Relaxed structures: TiMoN2

In TiMoN2, one Ti atom in 8 was replaced by Mn or Fe. All runs used one cell of 32 atoms, in which the atoms and the lattice relaxed.

Mn substituting for Ti in TiMoN2 (P63/mmc), 1 in 8, relaxed in PBEsol (VASP) (doubtful):
{"group": "P-6m2", "cell": {"a": 5.637, "c": 11.044}, "sites": [["Mn", "1a", 0, 0, 0], ["Mo", "2g", 0, 0, 0.2482], ["Mo", "6n", 0.0046, 0.5023, 0.2487], ["N", "2h", "1/3", "2/3", 0.3778], ["N", "2i", "2/3", "1/3", 0.1222], ["N", "6n", 0.1663, 0.3327, 0.1184], ["N", "6n", 0.332, 0.166, 0.3763], ["Ti", "1b", 0, 0, 0.5], ["Ti", "3j", 0.5, 0.0001, 0], ["Ti", "3k", 0.5005, 0.001, 0.5]]}

Fe substituting for Ti in TiMoN2 (P63/mmc), 1 in 8, spin-polarized, relaxed in PBEsol (VASP):
{"group": "P-6m2", "cell": {"a": 5.644, "c": 11.052}, "sites": [["Fe", "1a", 0, 0, 0], ["Mo", "2g", 0, 0, 0.2473], ["Mo", "6n", 0.501, 0.0021, 0.2491], ["N", "2h", "1/3", "2/3", 0.3768], ["N", "2i", "2/3", "1/3", 0.1207], ["N", "6n", 0.1696, 0.3393, 0.1211], ["N", "6n", 0.3313, 0.1656, 0.3771], ["Ti", "1b", 0, 0, 0.5], ["Ti", "3j", 0.003, 0.5015, 0], ["Ti", "3k", 0.0003, 0.5001, 0.5]]}
